Relaxed structures: HfTi2N3

Biaxial strain was applied to HfTi2N3 in the (010) plane. Positive strain is tensile. The atoms and the rest of the lattice relaxed, so that the only stress is the imposed one.

HfTi2N3 (C2/m), relaxed in r2SCAN (VASP):
{"group": "C2/m", "cell": {"a": 9.715, "b": 4.348, "c": 6.16, "beta": 108.2}, "sites": [["Hf", "4i", 0.1679, 0.5, 0.0903], ["N", "4i", 0.0019, 0.5, 0.7475], ["N", "4i", 0.165, 0, 0.0844], ["N", "4i", 0.1662, 0, 0.5806], ["Ti", "4i", 0.0061, 0, 0.2663], ["Ti", "4i", 0.1605, 0.5, 0.5769]]}

HfTi2N3 (C2/m), relaxed in PBEsol (VASP):
{"group": "C2/m", "cell": {"a": 9.642, "b": 4.324, "c": 6.112, "beta": 108.25}, "sites": [["Hf", "4i", 0.1677, 0.5, 0.0896], ["N", "4i", 0.0018, 0.5, 0.7451], ["N", "4i", 0.1643, 0, 0.0851], ["N", "4i", 0.1655, 0, 0.5791], ["Ti", "4i", 0.005, 0, 0.2649], ["Ti", "4i", 0.1618, 0.5, 0.5774]]}

HfTi2N3 (C2/m), relaxed in LDA (SIESTA):
{"group": "C2/m", "cell": {"a": 9.586, "b": 4.302, "c": 6.078, "beta": 108.26}, "sites": [["Hf", "4i", 0.1676, 0.5, 0.0893], ["N", "4i", 0.0018, 0.5, 0.7443], ["N", "4i", 0.1639, 0, 0.0852], ["N", "4i", 0.1653, 0, 0.5788], ["Ti", "4i", 0.0045, 0, 0.2641], ["Ti", "4i", 0.1623, 0.5, 0.5777]]}

HfTi2N3 (C2/m), -1% biaxial strain in the (010) plane, relaxed in r2SCAN (VASP):
{"group": "C2/m", "cell": {"a": 9.617, "b": 4.366, "c": 6.098, "beta": 108.2}, "sites": [["Hf", "4i", 0.1678, 0.5, 0.0896], ["N", "4i", 0.0019, 0.5, 0.7463], ["N", "4i", 0.1644, 0, 0.0846], ["N", "4i", 0.1658, 0, 0.5799], ["Ti", "4i", 0.0053, 0, 0.2647], ["Ti", "4i", 0.1617, 0.5, 0.5775]]}

HfTi2N3 (C2/m), -1% biaxial strain in the (010) plane, relaxed in PBEsol (VASP):
{"group": "C2/m", "cell": {"a": 9.546, "b": 4.34, "c": 6.051, "beta": 108.25}, "sites": [["Hf", "4i", 0.1676, 0.5, 0.089], ["N", "4i", 0.0018, 0.5, 0.744], ["N", "4i", 0.1638, 0, 0.0853], ["N", "4i", 0.1651, 0, 0.5785], ["Ti", "4i", 0.0042, 0, 0.2632], ["Ti", "4i", 0.1629, 0.5, 0.578]]}

HfTi2N3 (C2/m), -1% biaxial strain in the (010) plane, relaxed in LDA (SIESTA):
{"group": "C2/m", "cell": {"a": 9.491, "b": 4.317, "c": 6.017, "beta": 108.26}, "sites": [["Hf", "4i", 0.1675, 0.5, 0.0886], ["N", "4i", 0.0018, 0.5, 0.7432], ["N", "4i", 0.1635, 0, 0.0855], ["N", "4i", 0.165, 0, 0.5782], ["Ti", "4i", 0.0037, 0, 0.2625], ["Ti", "4i", 0.1634, 0.5, 0.5782]]}

HfTi2N3 (C2/m), -0.5% biaxial strain in the (010) plane, relaxed in r2SCAN (VASP):
{"group": "C2/m", "cell": {"a": 9.666, "b": 4.357, "c": 6.129, "beta": 108.2}, "sites": [["Hf", "4i", 0.1679, 0.5, 0.09], ["N", "4i", 0.0019, 0.5, 0.7469], ["N", "4i", 0.1647, 0, 0.0845], ["N", "4i", 0.166, 0, 0.5802], ["Ti", "4i", 0.0057, 0, 0.2655], ["Ti", "4i", 0.1611, 0.5, 0.5772]]}

HfTi2N3 (C2/m), -0.5% biaxial strain in the (010) plane, relaxed in PBEsol (VASP):
{"group": "C2/m", "cell": {"a": 9.594, "b": 4.332, "c": 6.082, "beta": 108.25}, "sites": [["Hf", "4i", 0.1676, 0.5, 0.0893], ["N", "4i", 0.0018, 0.5, 0.7445], ["N", "4i", 0.164, 0, 0.0852], ["N", "4i", 0.1653, 0, 0.5788], ["Ti", "4i", 0.0046, 0, 0.264], ["Ti", "4i", 0.1624, 0.5, 0.5777]]}

HfTi2N3 (C2/m), -0.5% biaxial strain in the (010) plane, relaxed in LDA (SIESTA):
{"group": "C2/m", "cell": {"a": 9.539, "b": 4.309, "c": 6.047, "beta": 108.26}, "sites": [["Hf", "4i", 0.1675, 0.5, 0.0889], ["N", "4i", 0.0018, 0.5, 0.7437], ["N", "4i", 0.1637, 0, 0.0853], ["N", "4i", 0.1651, 0, 0.5785], ["Ti", "4i", 0.0041, 0, 0.2633], ["Ti", "4i", 0.1629, 0.5, 0.5779]]}

HfTi2N3 (C2/m), +0.5% biaxial strain in the (010) plane, relaxed in r2SCAN (VASP):
{"group": "C2/m", "cell": {"a": 9.763, "b": 4.339, "c": 6.191, "beta": 108.2}, "sites": [["Hf", "4i", 0.1679, 0.5, 0.0908], ["N", "4i", 0.0019, 0.5, 0.7481], ["N", "4i", 0.1653, 0, 0.0843], ["N", "4i", 0.1664, 0, 0.5809], ["Ti", "4i", 0.0065, 0, 0.2673], ["Ti", "4i", 0.1597, 0.5, 0.5767]]}

HfTi2N3 (C2/m), +0.5% biaxial strain in the (010) plane, relaxed in PBEsol (VASP):
{"group": "C2/m", "cell": {"a": 9.69, "b": 4.316, "c": 6.143, "beta": 108.25}, "sites": [["Hf", "4i", 0.1677, 0.5, 0.09], ["N", "4i", 0.0018, 0.5, 0.7456], ["N", "4i", 0.1645, 0, 0.085], ["N", "4i", 0.1657, 0, 0.5795], ["Ti", "4i", 0.0054, 0, 0.2657], ["Ti", "4i", 0.1612, 0.5, 0.5772]]}

HfTi2N3 (C2/m), +0.5% biaxial strain in the (010) plane, relaxed in LDA (SIESTA):
{"group": "C2/m", "cell": {"a": 9.635, "b": 4.294, "c": 6.108, "beta": 108.26}, "sites": [["Hf", "4i", 0.1675, 0.5, 0.0895], ["N", "4i", 0.0018, 0.5, 0.7448], ["N", "4i", 0.1642, 0, 0.0852], ["N", "4i", 0.1655, 0, 0.5791], ["Ti", "4i", 0.0049, 0, 0.2648], ["Ti", "4i", 0.1618, 0.5, 0.5774]]}

HfTi2N3 (C2/m), +1% biaxial strain in the (010) plane, relaxed in r2SCAN (VASP):
{"group": "C2/m", "cell": {"a": 9.812, "b": 4.329, "c": 6.222, "beta": 108.2}, "sites": [["Hf", "4i", 0.1679, 0.5, 0.0912], ["N", "4i", 0.0018, 0.5, 0.7487], ["N", "4i", 0.1656, 0, 0.0842], ["N", "4i", 0.1667, 0, 0.5812], ["Ti", "4i", 0.007, 0, 0.2682], ["Ti", "4i", 0.1589, 0.5, 0.5765]]}

HfTi2N3 (C2/m), +1% biaxial strain in the (010) plane, relaxed in PBEsol (VASP):
{"group": "C2/m", "cell": {"a": 9.738, "b": 4.307, "c": 6.173, "beta": 108.25}, "sites": [["Hf", "4i", 0.1677, 0.5, 0.0904], ["N", "4i", 0.0018, 0.5, 0.7461], ["N", "4i", 0.1648, 0, 0.0849], ["N", "4i", 0.1659, 0, 0.5798], ["Ti", "4i", 0.0058, 0, 0.2666], ["Ti", "4i", 0.1606, 0.5, 0.5769]]}

HfTi2N3 (C2/m), +1% biaxial strain in the (010) plane, relaxed in LDA (SIESTA):
{"group": "C2/m", "cell": {"a": 9.683, "b": 4.285, "c": 6.138, "beta": 108.26}, "sites": [["Hf", "4i", 0.1676, 0.5, 0.09], ["N", "4i", 0.0018, 0.5, 0.7454], ["N", "4i", 0.1645, 0, 0.085], ["N", "4i", 0.1657, 0, 0.5794], ["Ti", "4i", 0.0053, 0, 0.2658], ["Ti", "4i", 0.1611, 0.5, 0.5771]]}

HfTi2N3 (C2/m), +1% biaxial strain in the (010) plane, other dimensions held, relaxed in r2SCAN (VASP):
{"group": "C2/m", "cell": {"a": 9.812, "b": 4.348, "c": 6.222, "beta": 108.2}, "sites": [["Hf", "4i", 0.168, 0.5, 0.0911], ["N", "4i", 0.0018, 0.5, 0.7486], ["N", "4i", 0.1656, 0, 0.0843], ["N", "4i", 0.1666, 0, 0.5812], ["Ti", "4i", 0.007, 0, 0.268], ["Ti", "4i", 0.159, 0.5, 0.5766]]}

HfTi2N3 (C2/m), +1% biaxial strain in the (010) plane, other dimensions held, relaxed in PBEsol (VASP):
{"group": "C2/m", "cell": {"a": 9.738, "b": 4.324, "c": 6.173, "beta": 108.25}, "sites": [["Hf", "4i", 0.1678, 0.5, 0.0903], ["N", "4i", 0.0018, 0.5, 0.7461], ["N", "4i", 0.1648, 0, 0.085], ["N", "4i", 0.1658, 0, 0.5798], ["Ti", "4i", 0.0059, 0, 0.2665], ["Ti", "4i", 0.1606, 0.5, 0.577]]}

HfTi2N3 (C2/m), +1% biaxial strain in the (010) plane, other dimensions held, relaxed in LDA (SIESTA):
{"group": "C2/m", "cell": {"a": 9.683, "b": 4.302, "c": 6.138, "beta": 108.26}, "sites": [["Hf", "4i", 0.1677, 0.5, 0.0899], ["N", "4i", 0.0018, 0.5, 0.7453], ["N", "4i", 0.1645, 0, 0.0851], ["N", "4i", 0.1657, 0, 0.5793], ["Ti", "4i", 0.0054, 0, 0.2657], ["Ti", "4i", 0.1612, 0.5, 0.5772]]}
